Relaxed structures: HfTiGe2O8

In HfTiGe2O8, one Ge atom in 8 (site 1 of 2) was replaced by Si or Ga. All runs used one cell of 48 atoms, in which the atoms and the lattice relaxed.

HfTiGe2O8 (P2), relaxed in r2SCAN+SOC:
{"group": "P2", "cell": {"a": 4.553, "b": 5.453, "c": 4.905, "beta": 91.52}, "sites": [["Ge", "1b", 0, 0.8226, 0.5], ["Ge", "1c", 0.5, 0.6718, 0], ["Hf", "1a", 0, 0.1846, 0], ["O", "2e", 0.2266, 0.0994, 0.3509], ["O", "2e", 0.239, 0.8806, 0.8259], ["O", "2e", 0.2533, 0.6118, 0.3186], ["O", "2e", 0.2972, 0.404, 0.8224], ["Ti", "1d", 0.5, 0.3294, 0.5]]}

HfTiGe2O8 (P2), relaxed in HSE06:
{"group": "P2", "cell": {"a": 4.547, "b": 5.444, "c": 4.9, "beta": 91.52}, "sites": [["Ge", "1b", 0, 0.8228, 0.5], ["Ge", "1c", 0.5, 0.6709, 0], ["Hf", "1a", 0, 0.1834, 0], ["O", "2e", 0.2273, 0.1008, 0.3522], ["O", "2e", 0.238, 0.8793, 0.8259], ["O", "2e", 0.2543, 0.6127, 0.319], ["O", "2e", 0.298, 0.4034, 0.822], ["Ti", "1d", 0.5, 0.3306, 0.5]]}

HfTiGe2O8 (P2), relaxed in HSE12+SOC:
{"group": "P2", "cell": {"a": 4.533, "b": 5.429, "c": 4.889, "beta": 91.52}, "sites": [["Ge", "1b", 0, 0.823, 0.5], ["Ge", "1c", 0.5, 0.6707, 0], ["Hf", "1a", 0, 0.1829, 0], ["O", "2e", 0.2274, 0.1008, 0.3527], ["O", "2e", 0.238, 0.8787, 0.8258], ["O", "2e", 0.2544, 0.6131, 0.3192], ["O", "2e", 0.298, 0.4035, 0.8223], ["Ti", "1d", 0.5, 0.3311, 0.5]]}

Si substituting for Ge (site 1 of 2) in HfTiGe2O8 (P2), 1 in 8, relaxed in r2SCAN:
{"group": "C2", "cell": {"a": 13.147, "b": 10.87, "c": 9.07, "beta": 131.93}, "sites": [["Ge", "2a", 0, 0.3359, 0], ["Ge", "2a", 0, 0.8347, 0], ["Ge", "2b", 0, 0.8371, 0.5], ["Ge", "4c", 0.2469, 0.411, 0.5002], ["Ge", "4c", 0.2491, 0.411, 0.9965], ["Hf", "4c", 0, 0.5913, 0.7485], ["Hf", "4c", 0.0018, 0.0927, 0.2524], ["O", "4c", 0.0811, 0.4353, 0.4577], ["O", "4c", 0.0844, 0.2067, 0.4855], ["O", "4c", 0.0869, 0.94, 0.9568], ["O", "4c", 0.0875, 0.4403, 0.9568], ["O", "4c", 0.088, 0.9409, 0.4574], ["O", "4c", 0.0887, 0.2023, 0.9865], ["O", "4c", 0.0888, 0.7025, 0.4877], ["O", "4c", 0.09, 0.7012, 0.988], ["O", "4c", 0.1546, 0.3079, 0.7732], ["O", "4c", 0.1579, 0.3052, 0.283], ["O", "4c", 0.1595, 0.805, 0.2832], ["O", "4c", 0.1601, 0.8064, 0.7844], ["O", "4c", 0.1744, 0.0504, 0.8107], ["O", "4c", 0.1756, 0.549, 0.3141], ["O", "4c", 0.1774, 0.5502, 0.8145], ["O", "4c", 0.1774, 0.0487, 0.3131], ["Si", "2b", 0, 0.3326, 0.5], ["Ti", "4c", 0.2478, 0.1659, 0.7478], ["Ti", "4c", 0.25, 0.6661, 0.7508]]}

Si substituting for Ge (site 1 of 2) in HfTiGe2O8 (P2), 1 in 8, relaxed in PBEsol:
{"group": "C2", "cell": {"a": 13.134, "b": 10.844, "c": 9.105, "beta": 131.97}, "sites": [["Ge", "2a", 0, 0.3371, 0], ["Ge", "2a", 0, 0.8357, 0], ["Ge", "2b", 0, 0.8386, 0.5], ["Ge", "4c", 0.2466, 0.4098, 0.5001], ["Ge", "4c", 0.2491, 0.41, 0.9964], ["Hf", "4c", 0.0001, 0.5941, 0.2515], ["Hf", "4c", 0.0022, 0.0954, 0.2525], ["O", "4c", 0.0808, 0.4368, 0.4573], ["O", "4c", 0.0856, 0.2071, 0.4872], ["O", "4c", 0.0867, 0.9418, 0.9564], ["O", "4c", 0.0874, 0.4422, 0.9565], ["O", "4c", 0.0882, 0.9428, 0.4572], ["O", "4c", 0.0902, 0.703, 0.4895], ["O", "4c", 0.0902, 0.2027, 0.9883], ["O", "4c", 0.0917, 0.7015, 0.9899], ["O", "4c", 0.1539, 0.3064, 0.7724], ["O", "4c", 0.1569, 0.3029, 0.2825], ["O", "4c", 0.1586, 0.8027, 0.2829], ["O", "4c", 0.1592, 0.8046, 0.7839], ["O", "4c", 0.1733, 0.0498, 0.8098], ["O", "4c", 0.1747, 0.5482, 0.3132], ["O", "4c", 0.1765, 0.5496, 0.8138], ["O", "4c", 0.1769, 0.0479, 0.3124], ["Si", "2b", 0, 0.3335, 0.5], ["Ti", "4c", 0.2476, 0.164, 0.7476], ["Ti", "4c", 0.2499, 0.6644, 0.7508]]}

Si substituting for Ge (site 1 of 2) in HfTiGe2O8 (P2), 1 in 8, relaxed in r2SCAN+SOC:
{"group": "C2", "cell": {"a": 13.147, "b": 10.871, "c": 9.067, "beta": 131.93}, "sites": [["Ge", "2a", 0, 0.3359, 0], ["Ge", "2a", 0, 0.8347, 0], ["Ge", "2b", 0, 0.8371, 0.5], ["Ge", "4c", 0.2469, 0.4111, 0.5002], ["Ge", "4c", 0.2491, 0.4111, 0.9965], ["Hf", "4c", 0, 0.5911, 0.7485], ["Hf", "4c", 0.0018, 0.0926, 0.2524], ["O", "4c", 0.0811, 0.4353, 0.4577], ["O", "4c", 0.0844, 0.2066, 0.4853], ["O", "4c", 0.0869, 0.9399, 0.9568], ["O", "4c", 0.0874, 0.4403, 0.9568], ["O", "4c", 0.088, 0.9408, 0.4573], ["O", "4c", 0.0886, 0.2022, 0.9863], ["O", "4c", 0.0887, 0.7025, 0.4875], ["O", "4c", 0.09, 0.7012, 0.9878], ["O", "4c", 0.1547, 0.308, 0.7731], ["O", "4c", 0.158, 0.3053, 0.2829], ["O", "4c", 0.1596, 0.805, 0.2832], ["O", "4c", 0.1601, 0.8064, 0.7844], ["O", "4c", 0.1744, 0.0504, 0.8106], ["O", "4c", 0.1756, 0.5491, 0.3141], ["O", "4c", 0.1773, 0.5502, 0.8144], ["O", "4c", 0.1774, 0.0488, 0.313], ["Si", "2b", 0, 0.3326, 0.5], ["Ti", "4c", 0.2478, 0.1659, 0.7478], ["Ti", "4c", 0.25, 0.6661, 0.7508]]}

Si substituting for Ge (site 1 of 2) in HfTiGe2O8 (P2), 1 in 8, relaxed in HSE06:
{"group": "C2", "cell": {"a": 13.131, "b": 10.853, "c": 9.054, "beta": 131.92}, "sites": [["Ge", "2a", 0, 0.3354, 0], ["Ge", "2a", 0, 0.8343, 0], ["Ge", "2b", 0, 0.8366, 0.5], ["Ge", "4c", 0.247, 0.4113, 0.5003], ["Ge", "4c", 0.2491, 0.4111, 0.9965], ["Hf", "4c", 0, 0.5904, 0.7484], ["Hf", "4c", 0.0016, 0.092, 0.2523], ["O", "4c", 0.0812, 0.4348, 0.4573], ["O", "4c", 0.0847, 0.2064, 0.4859], ["O", "4c", 0.0869, 0.9393, 0.9563], ["O", "4c", 0.0874, 0.4397, 0.9562], ["O", "4c", 0.0879, 0.9402, 0.4567], ["O", "4c", 0.0888, 0.2019, 0.987], ["O", "4c", 0.089, 0.7022, 0.4881], ["O", "4c", 0.0901, 0.7009, 0.9883], ["O", "4c", 0.1548, 0.3081, 0.773], ["O", "4c", 0.1583, 0.3057, 0.2827], ["O", "4c", 0.1599, 0.8055, 0.2828], ["O", "4c", 0.1605, 0.8068, 0.7842], ["O", "4c", 0.1751, 0.0512, 0.8108], ["O", "4c", 0.1763, 0.5498, 0.3146], ["O", "4c", 0.1779, 0.0495, 0.3133], ["O", "4c", 0.1781, 0.5509, 0.8149], ["Si", "2b", 0, 0.332, 0.5], ["Ti", "4c", 0.2478, 0.1666, 0.7479], ["Ti", "4c", 0.25, 0.1666, 0.2492]]}

Si substituting for Ge (site 1 of 2) in HfTiGe2O8 (P2), 1 in 8, relaxed in HSE12+SOC:
{"group": "C2", "cell": {"a": 13.099, "b": 10.825, "c": 9.029, "beta": 131.91}, "sites": [["Ge", "2a", 0, 0.3354, 0], ["Ge", "2a", 0, 0.8342, 0], ["Ge", "2b", 0, 0.8365, 0.5], ["Ge", "4c", 0.2471, 0.4114, 0.5003], ["Ge", "4c", 0.2491, 0.4113, 0.9965], ["Hf", "4c", 0, 0.5901, 0.7484], ["Hf", "4c", 0.0015, 0.0918, 0.2523], ["O", "4c", 0.0813, 0.4346, 0.4573], ["O", "4c", 0.0846, 0.2063, 0.4857], ["O", "4c", 0.087, 0.9391, 0.9563], ["O", "4c", 0.0874, 0.4394, 0.9562], ["O", "4c", 0.0879, 0.9399, 0.4567], ["O", "4c", 0.0887, 0.202, 0.9869], ["O", "4c", 0.0888, 0.7022, 0.488], ["O", "4c", 0.09, 0.701, 0.9882], ["O", "4c", 0.155, 0.3083, 0.7732], ["O", "4c", 0.1585, 0.306, 0.2828], ["O", "4c", 0.16, 0.8057, 0.2829], ["O", "4c", 0.1605, 0.807, 0.7843], ["O", "4c", 0.1753, 0.0511, 0.811], ["O", "4c", 0.1765, 0.5498, 0.3147], ["O", "4c", 0.178, 0.0495, 0.3134], ["O", "4c", 0.1783, 0.5509, 0.8151], ["Si", "2b", 0, 0.3319, 0.5], ["Ti", "4c", 0.2478, 0.1668, 0.748], ["Ti", "4c", 0.25, 0.1669, 0.2492]]}

Ga substituting for Ge (site 1 of 2) in HfTiGe2O8 (P2), 1 in 8, relaxed in r2SCAN:
{"group": "C2", "cell": {"a": 13.249, "b": 10.943, "c": 9.108, "beta": 131.97}, "sites": [["Ga", "2b", 0, 0.3393, 0.5], ["Ge", "2a", 0, 0.3342, 0], ["Ge", "2a", 0, 0.8357, 0], ["Ge", "2b", 0, 0.8342, 0.5], ["Ge", "4c", 0.2478, 0.9113, 0.9967], ["Ge", "4c", 0.2498, 0.9129, 0.5016], ["Hf", "4c", 0.0003, 0.0932, 0.7482], ["Hf", "4c", 0.0018, 0.5901, 0.25], ["O", "4c", 0.0862, 0.9404, 0.9553], ["O", "4c", 0.0864, 0.7025, 0.9844], ["O", "4c", 0.0864, 0.939, 0.4554], ["O", "4c", 0.0871, 0.4389, 0.957], ["O", "4c", 0.0885, 0.7011, 0.4862], ["O", "4c", 0.089, 0.2012, 0.988], ["O", "4c", 0.0918, 0.1989, 0.4897], ["O", "4c", 0.0919, 0.4424, 0.4544], ["O", "4c", 0.1587, 0.8063, 0.7795], ["O", "4c", 0.1602, 0.3062, 0.282], ["O", "4c", 0.1603, 0.808, 0.2827], ["O", "4c", 0.1652, 0.3047, 0.7941], ["O", "4c", 0.1741, 0.0511, 0.3113], ["O", "4c", 0.1741, 0.5492, 0.8102], ["O", "4c", 0.1763, 0.049, 0.8141], ["O", "4c", 0.1764, 0.5508, 0.3087], ["Ti", "4c", 0.2489, 0.1681, 0.7506], ["Ti", "4c", 0.2493, 0.663, 0.749]]}

Ga substituting for Ge (site 1 of 2) in HfTiGe2O8 (P2), 1 in 8, relaxed in PBEsol:
{"group": "C2", "cell": {"a": 13.236, "b": 10.922, "c": 9.141, "beta": 132.04}, "sites": [["Ga", "2b", 0, 0.3406, 0.5], ["Ge", "2a", 0, 0.3355, 0], ["Ge", "2a", 0, 0.8369, 0], ["Ge", "2b", 0, 0.8355, 0.5], ["Ge", "4c", 0.2482, 0.91, 0.9972], ["Ge", "4c", 0.2498, 0.9118, 0.5014], ["Hf", "4c", 0.0005, 0.0961, 0.7484], ["Hf", "4c", 0.002, 0.5925, 0.2503], ["O", "4c", 0.0861, 0.9408, 0.4546], ["O", "4c", 0.0863, 0.9422, 0.9552], ["O", "4c", 0.087, 0.4408, 0.9567], ["O", "4c", 0.0877, 0.7028, 0.986], ["O", "4c", 0.0898, 0.7016, 0.4878], ["O", "4c", 0.0904, 0.2015, 0.99], ["O", "4c", 0.0916, 0.4442, 0.4542], ["O", "4c", 0.0931, 0.1995, 0.4914], ["O", "4c", 0.1582, 0.8044, 0.7793], ["O", "4c", 0.1594, 0.3042, 0.2818], ["O", "4c", 0.1596, 0.8061, 0.2822], ["O", "4c", 0.1637, 0.3025, 0.7931], ["O", "4c", 0.1729, 0.0505, 0.3102], ["O", "4c", 0.1732, 0.5486, 0.8094], ["O", "4c", 0.1754, 0.0483, 0.813], ["O", "4c", 0.1755, 0.5501, 0.3077], ["Ti", "4c", 0.2489, 0.1662, 0.751], ["Ti", "4c", 0.2493, 0.6612, 0.7489]]}

Ga substituting for Ge (site 1 of 2) in HfTiGe2O8 (P2), 1 in 8, relaxed in r2SCAN+SOC:
{"group": "C2", "cell": {"a": 13.248, "b": 10.945, "c": 9.105, "beta": 131.98}, "sites": [["Ga", "2b", 0, 0.3392, 0.5], ["Ge", "2a", 0, 0.3342, 0], ["Ge", "2a", 0, 0.8357, 0], ["Ge", "2b", 0, 0.8342, 0.5], ["Ge", "4c", 0.2478, 0.9113, 0.9967], ["Ge", "4c", 0.2499, 0.913, 0.5017], ["Hf", "4c", 0.0002, 0.093, 0.7482], ["Hf", "4c", 0.0018, 0.59, 0.25], ["O", "4c", 0.0861, 0.9404, 0.9552], ["O", "4c", 0.0863, 0.7024, 0.9843], ["O", "4c", 0.0864, 0.939, 0.4554], ["O", "4c", 0.0871, 0.4389, 0.957], ["O", "4c", 0.0884, 0.7011, 0.4861], ["O", "4c", 0.089, 0.2011, 0.9878], ["O", "4c", 0.0917, 0.1988, 0.4894], ["O", "4c", 0.0919, 0.4424, 0.4543], ["O", "4c", 0.1587, 0.8063, 0.7796], ["O", "4c", 0.1602, 0.3063, 0.2819], ["O", "4c", 0.1604, 0.808, 0.2827], ["O", "4c", 0.1654, 0.3047, 0.7942], ["O", "4c", 0.1741, 0.5493, 0.8102], ["O", "4c", 0.1741, 0.0512, 0.3113], ["O", "4c", 0.1762, 0.0491, 0.814], ["O", "4c", 0.1763, 0.5509, 0.3087], ["Ti", "4c", 0.2488, 0.1681, 0.7506], ["Ti", "4c", 0.2493, 0.6631, 0.749]]}

Ga substituting for Ge (site 1 of 2) in HfTiGe2O8 (P2), 1 in 8, relaxed in HSE06:
{"group": "C2", "cell": {"a": 13.227, "b": 10.93, "c": 9.091, "beta": 131.93}, "sites": [["Ga", "2b", 0, 0.3389, 0.5], ["Ge", "2a", 0, 0.3339, 0], ["Ge", "2a", 0, 0.8355, 0], ["Ge", "2b", 0, 0.8339, 0.5], ["Ge", "4c", 0.2473, 0.9115, 0.9962], ["Ge", "4c", 0.2496, 0.913, 0.5016], ["Hf", "4c", 0.0001, 0.0922, 0.7481], ["Hf", "4c", 0.0017, 0.5897, 0.2499], ["O", "4c", 0.086, 0.9399, 0.9547], ["O", "4c", 0.0865, 0.9384, 0.4551], ["O", "4c", 0.0865, 0.7022, 0.9851], ["O", "4c", 0.0871, 0.4383, 0.9565], ["O", "4c", 0.0887, 0.7008, 0.4869], ["O", "4c", 0.0891, 0.2009, 0.9883], ["O", "4c", 0.092, 0.4419, 0.4536], ["O", "4c", 0.0922, 0.1983, 0.4904], ["O", "4c", 0.1588, 0.8066, 0.7792], ["O", "4c", 0.1603, 0.3066, 0.2816], ["O", "4c", 0.1606, 0.8082, 0.2824], ["O", "4c", 0.166, 0.305, 0.7947], ["O", "4c", 0.1746, 0.55, 0.8103], ["O", "4c", 0.1749, 0.052, 0.3118], ["O", "4c", 0.1768, 0.5515, 0.3089], ["O", "4c", 0.1769, 0.0498, 0.8146], ["Ti", "4c", 0.249, 0.1684, 0.7507], ["Ti", "4c", 0.2492, 0.6636, 0.7491]]}
